Relaxed structures: GaTe

A second layer was laid on a sheet of GaTe, in different stackings. The atoms and the in-plane lattice relaxed, and the threefold axis kept the layers from sliding.

A sheet of GaTe, relaxed in PBE+D3(BJ) (GPAW):
4
Lattice="4.0738 0 0 -2.0369 3.528 0 0 0 18.0037" pbc="T T F"
Te 0 2.352 6.49
Ga 0 0 7.776
Ga 0 0 10.225
Te 0 2.352 11.511

A sheet of GaTe, two layers, parallel, Te over Te, relaxed in PBE+D3(BJ) (GPAW):
8
Lattice="4.07 0 0 -2.035 3.5247 0 0 0 26.7411" pbc="T T F"
Te 0 2.35 6.306
Ga 0 0 7.593
Ga 0 0 10.041
Te 0 2.35 11.328
Te 0 2.35 15.413
Ga 0 0 16.7
Ga 0 0 19.148
Te 0 2.35 20.435

A sheet of GaTe, two layers, parallel, Te over a hollow, relaxed in PBE+D3(BJ) (GPAW):
8
Lattice="4.0757 0 0 -2.0379 3.5297 0 0 0 26.0411" pbc="T T F"
Te 0 2.353 6.359
Ga 0 0 7.643
Ga 0 0 10.092
Te 0 2.353 11.373
Te 2.038 1.177 14.666
Ga 0 2.353 15.95
Ga 0 2.353 18.399
Te 2.038 1.177 19.683

A sheet of GaTe, two layers, turned 180°, Te over Ga, relaxed in PBE+D3(BJ) (GPAW):
8
Lattice="4.0729 0 0 -2.0364 3.5272 0 0 0 26.0411" pbc="T T F"
Te 0 2.351 6.329
Ga 0 0 7.614
Ga 0 0 10.063
Te 0 2.351 11.348
Te 0 0 14.693
Ga 0 2.351 15.978
Ga 0 2.351 18.427
Te 0 0 19.712

A sheet of GaTe, two layers, turned 180°, Te over a hollow, relaxed in PBE+D3(BJ) (GPAW):
8
Lattice="4.0807 0 0 -2.0403 3.534 0 0 0 26.0411" pbc="T T F"
Te 0 2.356 6.409
Ga 0 0 7.691
Ga 0 0 10.14
Te 0 2.356 11.417
Te 2.04 1.178 14.625
Ga 0 0 15.902
Ga 0 0 18.351
Te 2.04 1.178 19.632
